Relaxed structures from a DFT study of interstitial Zn in RuSi (P213)

They can include metastable forms and reference structures, such as a clean host or a free molecule. Learned potentials proposed many of the starting structures, and made any amorphous part.

A periodic cell (Ru36Si36Zn, charge +2), relaxed in HSE06:
73
Lattice="0 -4.7051 -9.4102 -9.4102 0 4.7051 -4.7051 9.4102 0" pbc="T T T"
Ru -5.261 2.933 -7.67
Si -2.815 -2.775 -7.478
Si -5.079 -4.354 -6.685
Si -5.108 0.407 -6.702
Si -5.152 5.101 -6.685
Ru -7.596 -0.578 -6.458
Ru -2.935 -0.576 -6.486
Ru -7.609 4.141 -6.513
Ru -6.393 -3.03 -5.373
Ru -1.779 -2.927 -5.299
Ru -11.172 1.767 -5.269
Ru -6.438 1.874 -5.339
Si -4.279 -1.986 -5.13
Si -8.997 2.801 -5.116
Si -4.27 2.779 -5.098
Si -11.378 -0.393 -4.294
Si -1.926 -0.436 -4.312
Si -6.342 -0.098 -4.321
Si -11.339 4.263 -4.333
Si -6.622 4.298 -4.311
Ru -8.844 -4.121 -4.175
Ru -8.809 0.631 -4.128
Ru -4.11 0.551 -4.144
Ru -8.809 5.245 -4.138
Ru -4.14 5.254 -4.136
Zn -7.796 -1.631 -3.978
Ru -10.05 -1.793 -2.959
Ru -5.305 -1.841 -2.917
Ru -9.987 2.92 -2.914
Ru -5.269 2.9 -2.918
Ru -5.289 7.591 -2.926
Si -12.165 1.917 -2.778
Si -2.797 1.943 -2.794
Si -7.474 6.616 -2.768
Si -7.475 1.96 -2.74
Si -7.448 -3.078 -2.439
Si -9.824 0.391 -1.944
Si -5.123 0.355 -1.908
Si -9.771 5.09 -1.929
Si -5.114 5.093 -1.942
Ru -2.954 -0.622 -1.798
Ru -12.331 4.099 -1.783
Ru -7.612 4.119 -1.773
Ru -2.917 4.124 -1.79
Ru -7.635 -0.617 -1.716
Ru -6.499 1.748 -0.574
Ru -1.888 1.705 -0.622
Ru -11.187 1.763 -0.58
Ru -6.483 6.468 -0.577
Ru -11.135 6.422 -0.466
Si -9.028 -1.952 -0.381
Si -8.989 2.735 -0.429
Si -4.314 2.738 -0.434
Si -8.969 7.433 -0.388
Si -4.293 7.456 -0.431
Si -11.371 4.252 0.437
Si -6.63 4.277 0.406
Si -6.677 8.949 0.387
Si -6.648 -0.43 0.455
Ru -4.13 5.273 0.55
Ru -4.157 0.531 0.551
Ru -8.85 0.556 0.58
Ru -8.802 5.246 0.595
Ru -5.262 2.908 1.748
Ru -9.98 2.892 1.753
Ru -9.958 7.59 1.799
Si -7.441 1.918 1.918
Si -7.451 6.662 1.902
Si -12.167 6.613 1.956
Si -9.836 0.337 2.754
Si -9.789 5.13 2.764
Ru -12.334 8.795 2.905
Si -9.333 2.726 3.985

A periodic cell (Ru36Si36Zn, charge +1, net moment 1 μB), relaxed in HSE06:
73
Lattice="0 -4.7051 -9.4102 -9.4102 0 4.7051 -4.7051 9.4102 0" pbc="T T T"
Ru -5.259 2.933 -7.683
Si -2.82 -2.781 -7.476
Si -5.08 -4.356 -6.686
Si -5.119 0.406 -6.698
Si -5.151 5.104 -6.693
Ru -7.576 -0.602 -6.463
Ru -2.938 -0.582 -6.486
Ru -7.608 4.143 -6.519
Ru -6.391 -3.035 -5.374
Ru -1.781 -2.933 -5.289
Ru -11.174 1.771 -5.268
Ru -6.408 1.914 -5.339
Si -4.28 -1.989 -5.128
Si -8.988 2.799 -5.111
Si -4.26 2.786 -5.086
Si -11.37 -0.394 -4.287
Si -1.927 -0.437 -4.315
Si -6.352 -0.078 -4.341
Si -11.337 4.264 -4.335
Si -6.616 4.291 -4.311
Ru -8.837 -4.12 -4.186
Ru -4.106 0.55 -4.145
Ru -8.832 0.644 -4.118
Ru -8.806 5.242 -4.131
Ru -4.142 5.261 -4.132
Zn -7.805 -1.614 -3.977
Ru -10.069 -1.824 -2.958
Ru -5.309 -1.837 -2.923
Ru -9.993 2.93 -2.916
Ru -5.272 2.903 -2.896
Ru -5.289 7.594 -2.926
Si -12.17 1.923 -2.779
Si -2.807 1.951 -2.794
Si -7.474 6.616 -2.768
Si -7.475 1.959 -2.748
Si -7.451 -3.072 -2.446
Si -9.826 0.377 -1.95
Si -5.126 0.353 -1.912
Si -9.771 5.094 -1.925
Si -5.112 5.094 -1.939
Ru -2.951 -0.624 -1.798
Ru -12.327 4.101 -1.778
Ru -7.613 4.118 -1.768
Ru -2.912 4.133 -1.779
Ru -7.628 -0.607 -1.711
Ru -1.898 1.702 -0.627
Ru -11.196 1.757 -0.591
Ru -6.501 1.752 -0.571
Ru -6.482 6.463 -0.579
Ru -11.138 6.424 -0.467
Si -9.029 -1.951 -0.391
Si -8.999 2.733 -0.428
Si -4.311 2.735 -0.437
Si -8.969 7.428 -0.39
Si -4.291 7.454 -0.434
Si -11.374 4.26 0.44
Si -6.63 4.272 0.413
Si -6.676 8.949 0.386
Si -6.646 -0.43 0.453
Ru -4.158 0.523 0.547
Ru -8.846 0.555 0.582
Ru -8.797 5.247 0.597
Ru -4.129 5.27 0.555
Ru -10.006 2.888 1.747
Ru -5.252 2.9 1.745
Ru -9.959 7.586 1.798
Si -7.439 1.917 1.918
Si -7.44 6.654 1.91
Si -12.165 6.61 1.958
Si -9.835 0.34 2.757
Si -9.773 5.121 2.776
Ru -12.333 8.795 2.901
Si -9.335 2.724 3.978

A periodic cell (Ru36Si36Zn), relaxed in HSE06:
73
Lattice="0 -4.7051 -9.4102 -9.4102 0 4.7051 -4.7051 9.4102 0" pbc="T T T"
Ru -5.265 2.934 -7.694
Si -2.822 -2.783 -7.48
Si -5.079 -4.36 -6.689
Si -5.129 0.404 -6.693
Si -5.146 5.111 -6.706
Ru -7.548 -0.607 -6.463
Ru -2.943 -0.587 -6.483
Ru -7.609 4.147 -6.527
Ru -6.381 -3.041 -5.377
Ru -1.781 -2.933 -5.287
Ru -11.174 1.777 -5.264
Ru -6.397 1.943 -5.326
Si -4.274 -1.996 -5.125
Si -8.982 2.801 -5.106
Si -4.252 2.788 -5.081
Si -6.352 -0.072 -4.359
Si -11.37 -0.392 -4.282
Si -1.926 -0.436 -4.316
Si -11.336 4.265 -4.332
Si -6.606 4.285 -4.317
Ru -8.824 -4.113 -4.203
Ru -4.106 0.549 -4.142
Ru -8.844 0.642 -4.122
Ru -8.799 5.233 -4.125
Ru -4.147 5.267 -4.13
Zn -7.808 -1.61 -3.986
Ru -10.077 -1.833 -2.957
Ru -5.309 -1.837 -2.931
Ru -9.994 2.931 -2.915
Ru -5.269 2.895 -2.88
Ru -5.29 7.595 -2.927
Si -12.178 1.934 -2.777
Si -7.475 1.953 -2.751
Si -2.812 1.96 -2.796
Si -7.474 6.615 -2.769
Si -7.446 -3.07 -2.454
Si -9.827 0.368 -1.952
Si -5.131 0.35 -1.914
Si -9.772 5.094 -1.92
Si -5.112 5.091 -1.938
Ru -2.952 -0.631 -1.795
Ru -12.322 4.113 -1.763
Ru -7.618 4.11 -1.76
Ru -2.912 4.152 -1.772
Ru -7.623 -0.602 -1.717
Ru -11.202 1.749 -0.604
Ru -1.917 1.703 -0.635
Ru -6.503 1.75 -0.566
Ru -6.482 6.457 -0.583
Ru -11.14 6.433 -0.468
Si -9.026 -1.948 -0.396
Si -9.008 2.725 -0.422
Si -4.308 2.731 -0.446
Si -8.969 7.424 -0.39
Si -4.292 7.455 -0.437
Si -6.647 -0.435 0.449
Si -11.377 4.272 0.446
Si -6.632 4.267 0.418
Si -6.676 8.953 0.382
Ru -4.163 0.517 0.544
Ru -8.84 0.549 0.588
Ru -8.796 5.247 0.602
Ru -4.13 5.274 0.561
Ru -5.246 2.892 1.74
Ru -10.026 2.894 1.75
Ru -9.959 7.584 1.801
Si -7.437 1.915 1.921
Si -7.434 6.652 1.914
Si -12.165 6.607 1.962
Si -9.832 0.344 2.764
Si -9.765 5.116 2.787
Ru -12.331 8.793 2.902
Si -9.343 2.721 3.971

A periodic cell (Ru36Si36Zn, charge +2), relaxed in DD-RSH-CAM:
73
Lattice="0 -4.7051 -9.4102 -9.4102 0 4.7051 -4.7051 9.4102 0" pbc="T T T"
Ru -5.258 2.926 -7.665
Si -2.819 -2.776 -7.479
Si -5.078 -4.356 -6.686
Si -5.11 0.409 -6.7
Si -5.15 5.1 -6.686
Ru -7.591 -0.575 -6.459
Ru -2.93 -0.57 -6.489
Ru -7.601 4.15 -6.519
Ru -6.39 -3.033 -5.376
Ru -1.783 -2.924 -5.293
Ru -11.178 1.771 -5.265
Ru -6.444 1.886 -5.338
Si -4.279 -1.982 -5.129
Si -8.997 2.806 -5.119
Si -4.271 2.781 -5.095
Si -11.374 -0.396 -4.292
Si -1.921 -0.438 -4.31
Si -6.334 -0.088 -4.32
Si -11.339 4.261 -4.33
Si -6.619 4.296 -4.308
Ru -8.844 -4.122 -4.183
Ru -4.102 0.549 -4.152
Ru -8.814 0.634 -4.138
Ru -8.812 5.241 -4.142
Ru -4.148 5.252 -4.144
Zn -7.799 -1.628 -3.976
Ru -10.054 -1.804 -2.951
Ru -5.304 -1.849 -2.914
Ru -9.985 2.915 -2.909
Ru -5.268 2.89 -2.908
Ru -5.285 7.584 -2.922
Si -12.167 1.913 -2.779
Si -2.798 1.946 -2.793
Si -7.477 6.616 -2.769
Si -7.477 1.958 -2.742
Si -12.153 6.326 -2.429
Si -9.824 0.389 -1.947
Si -5.123 0.356 -1.91
Si -9.773 5.091 -1.926
Si -5.114 5.092 -1.942
Ru -2.948 -0.616 -1.802
Ru -12.322 4.094 -1.784
Ru -7.605 4.125 -1.779
Ru -2.908 4.135 -1.792
Ru -7.625 -0.608 -1.716
Ru -1.901 1.702 -0.615
Ru -11.19 1.764 -0.576
Ru -6.503 1.753 -0.568
Ru -6.488 6.47 -0.572
Ru -11.137 6.426 -0.452
Si -9.025 -1.95 -0.384
Si -8.987 2.737 -0.435
Si -4.313 2.742 -0.437
Si -8.969 7.435 -0.389
Si -4.293 7.46 -0.431
Si -11.373 4.251 0.439
Si -6.629 4.276 0.409
Si -6.676 8.946 0.39
Si -6.646 -0.432 0.458
Ru -4.164 0.527 0.546
Ru -4.134 5.268 0.544
Ru -8.854 0.552 0.574
Ru -8.805 5.242 0.588
Ru -9.976 2.885 1.745
Ru -5.258 2.903 1.752
Ru -9.953 7.583 1.806
Si -7.445 1.918 1.917
Si -7.454 6.66 1.9
Si -12.17 6.612 1.955
Si -9.839 0.34 2.755
Si -9.791 5.129 2.763
Ru -12.33 8.801 2.9
Si -9.346 2.727 3.978

A periodic cell (Ru36Si36Zn, charge +1, net moment 1 μB), relaxed in DD-RSH-CAM:
73
Lattice="0 -4.7051 -9.4102 -9.4102 0 4.7051 -4.7051 9.4102 0" pbc="T T T"
Ru -5.258 2.93 -7.679
Si -2.823 -2.78 -7.48
Si -5.079 -4.357 -6.686
Si -5.117 0.409 -6.698
Si -5.151 5.107 -6.692
Ru -7.575 -0.59 -6.461
Ru -2.933 -0.574 -6.49
Ru -7.602 4.155 -6.525
Ru -6.387 -3.037 -5.375
Ru -1.788 -2.927 -5.285
Ru -11.182 1.778 -5.263
Ru -6.424 1.912 -5.334
Si -4.279 -1.985 -5.128
Si -8.989 2.806 -5.116
Si -4.263 2.785 -5.091
Si -11.368 -0.395 -4.289
Si -1.922 -0.439 -4.314
Si -6.343 -0.075 -4.332
Si -11.337 4.262 -4.33
Si -6.614 4.288 -4.31
Ru -8.836 -4.122 -4.192
Ru -4.105 0.547 -4.151
Ru -8.829 0.643 -4.133
Ru -8.807 5.237 -4.137
Ru -4.151 5.254 -4.142
Zn -7.806 -1.619 -3.978
Ru -10.069 -1.824 -2.952
Ru -5.304 -1.845 -2.918
Ru -9.986 2.921 -2.909
Ru -5.266 2.889 -2.893
Ru -5.287 7.585 -2.923
Si -12.17 1.921 -2.779
Si -2.806 1.95 -2.797
Si -7.477 6.614 -2.768
Si -7.475 1.953 -2.744
Si -7.451 -3.078 -2.434
Si -9.822 0.377 -1.951
Si -5.127 0.356 -1.91
Si -9.771 5.093 -1.923
Si -5.113 5.092 -1.942
Ru -2.95 -0.623 -1.802
Ru -12.32 4.105 -1.776
Ru -7.605 4.12 -1.774
Ru -2.904 4.147 -1.789
Ru -7.614 -0.601 -1.713
Ru -1.913 1.705 -0.624
Ru -11.193 1.755 -0.589
Ru -6.505 1.759 -0.562
Ru -6.487 6.466 -0.573
Ru -11.142 6.427 -0.457
Si -9.027 -1.948 -0.393
Si -8.994 2.732 -0.431
Si -4.308 2.739 -0.44
Si -8.97 7.43 -0.389
Si -4.291 7.458 -0.436
Si -11.374 4.257 0.442
Si -6.626 4.271 0.412
Si -6.678 8.95 0.388
Si -6.645 -0.433 0.456
Ru -4.169 0.52 0.545
Ru -4.13 5.269 0.548
Ru -8.851 0.548 0.579
Ru -8.797 5.242 0.593
Ru -9.997 2.885 1.748
Ru -5.251 2.899 1.748
Ru -9.954 7.581 1.808
Si -7.442 1.917 1.919
Si -7.446 6.658 1.907
Si -12.17 6.61 1.956
Si -9.837 0.34 2.76
Si -9.78 5.125 2.775
Ru -12.328 8.799 2.897
Si -9.349 2.722 3.975

A periodic cell (Ru36Si36Zn), relaxed in DD-RSH-CAM with forces of up to 0.13 eV/Å left:
73
Lattice="0 -4.7051 -9.4102 -9.4102 0 4.7051 -4.7051 9.4102 0" pbc="T T T"
Ru -5.263 2.929 -7.692
Si -2.826 -2.782 -7.483
Si -5.079 -4.361 -6.688
Si -5.127 0.406 -6.694
Si -5.146 5.113 -6.705
Ru -7.547 -0.596 -6.465
Ru -2.937 -0.58 -6.488
Ru -7.602 4.159 -6.536
Ru -6.379 -3.042 -5.377
Ru -1.788 -2.926 -5.283
Ru -11.182 1.782 -5.258
Ru -6.412 1.943 -5.325
Si -4.273 -1.992 -5.126
Si -8.983 2.808 -5.111
Si -4.253 2.788 -5.084
Si -6.343 -0.069 -4.353
Si -11.368 -0.394 -4.284
Si -1.922 -0.439 -4.315
Si -11.337 4.263 -4.326
Si -6.605 4.283 -4.316
Ru -8.824 -4.113 -4.209
Ru -4.105 0.546 -4.148
Ru -8.84 0.642 -4.135
Ru -8.801 5.229 -4.13
Ru -4.156 5.262 -4.139
Zn -7.809 -1.613 -3.986
Ru -10.076 -1.834 -2.952
Ru -5.304 -1.844 -2.926
Ru -9.987 2.924 -2.909
Ru -5.265 2.882 -2.878
Ru -5.289 7.586 -2.922
Si -12.179 1.934 -2.777
Si -2.814 1.958 -2.796
Si -7.478 6.613 -2.769
Si -7.474 1.948 -2.749
Si -7.444 -3.075 -2.443
Si -9.824 0.371 -1.952
Si -5.132 0.351 -1.912
Si -9.771 5.093 -1.917
Si -5.113 5.088 -1.94
Ru -2.951 -0.628 -1.798
Ru -12.316 4.117 -1.763
Ru -7.608 4.112 -1.765
Ru -2.902 4.161 -1.78
Ru -7.614 -0.596 -1.718
Ru -11.201 1.748 -0.6
Ru -1.929 1.706 -0.629
Ru -6.508 1.756 -0.559
Ru -6.487 6.461 -0.578
Ru -11.142 6.436 -0.456
Si -9.024 -1.947 -0.396
Si -9.006 2.725 -0.425
Si -4.306 2.734 -0.448
Si -8.97 7.426 -0.388
Si -4.292 7.458 -0.439
Si -11.377 4.268 0.447
Si -6.627 4.266 0.417
Si -6.679 8.953 0.386
Si -6.646 -0.438 0.453
Ru -4.175 0.512 0.542
Ru -8.845 0.542 0.585
Ru -8.796 5.241 0.597
Ru -4.13 5.271 0.553
Ru -5.245 2.89 1.741
Ru -10.02 2.891 1.752
Ru -9.955 7.578 1.812
Si -7.441 1.915 1.921
Si -7.439 6.654 1.911
Si -12.168 6.606 1.959
Si -9.835 0.345 2.767
Si -9.77 5.12 2.787
Ru -12.326 8.798 2.897
Si -9.355 2.721 3.967
